Relaxed structures: SnPt3S2Se6

Sheets with different numbers of (100) layers were taken from layered SnPt3S2Se6, stacked as in the bulk. Indices refer to the conventional cell of the ordered crystal (P2/m). Each sheet stands free in vacuum, and its atoms and in-plane lattice relaxed.

A sheet of SnPt3S2Se6 (P2/m), 1 layer, relaxed in PBE+D3(BJ) (VASP):
12
Lattice="12.731 0 0 0 3.689 0 0 0 16.0886" pbc="T T F"
Se 7.574 1.844 6.48
Se 10.675 0 6.588
Se 4.019 0 6.696
S 1.065 1.844 6.914
Pt 9.625 1.844 7.942
Pt 0 0 8.044
Sn 6.365 0 8.044
Pt 3.106 1.844 8.147
S 11.666 1.844 9.175
Se 8.712 0 9.392
Se 2.056 0 9.501
Se 5.157 1.844 9.609

A sheet of SnPt3S2Se6 (P2/m), 2 layers, relaxed in PBE+D3(BJ) (VASP):
24
Lattice="12.8112 0 0 0 3.7065 0 0 0 21.234" pbc="T T F"
Se 7.641 1.853 6.379
Se 10.759 0 6.502
Se 4.008 0 6.656
S 1.058 1.853 6.892
Pt 9.689 1.853 7.849
Sn 6.405 0 7.913
Pt 12.795 0 8.004
Pt 3.107 1.853 8.119
S 11.718 1.853 9.101
Se 8.759 0 9.265
Se 2.043 0 9.455
Se 5.22 1.853 9.498
Se 7.637 1.853 11.736
Se 10.814 0 11.779
Se 4.098 0 11.969
S 1.139 1.853 12.133
Pt 9.751 1.853 13.115
Pt 0.062 0 13.23
Sn 6.452 0 13.321
Pt 3.168 1.853 13.385
S 11.8 1.853 14.342
Se 8.849 0 14.578
Se 2.099 0 14.732
Se 5.216 1.853 14.855
